Relaxed structures: Sn4SSe7

In Sn4SSe7, every Sn atom was replaced by Ti, Ge, Hf or Pt. Each began in the structure of Sn4SSe7, and the atoms and the lattice relaxed within its symmetry.

Sn4SSe7 (P3m1), relaxed in rev-vdW-DF2 (VASP):
{"group": "P3m1", "cell": {"a": 3.843, "c": 24.245}, "sites": [["S", "1a", 0, 0, 0.1857], ["Se", "1a", 0, 0, 0.4318], ["Se", "1a", 0, 0, 0.6846], ["Se", "1a", 0, 0, 0.9373], ["Se", "1c", "2/3", "1/3", 0.0698], ["Se", "1c", "2/3", "1/3", 0.3112], ["Se", "1c", "2/3", "1/3", 0.5644], ["Se", "1c", "2/3", "1/3", 0.8172], ["Sn", "1b", "1/3", "2/3", 0.0036], ["Sn", "1b", "1/3", "2/3", 0.2453], ["Sn", "1b", "1/3", "2/3", 0.4982], ["Sn", "1b", "1/3", "2/3", 0.7509]]}
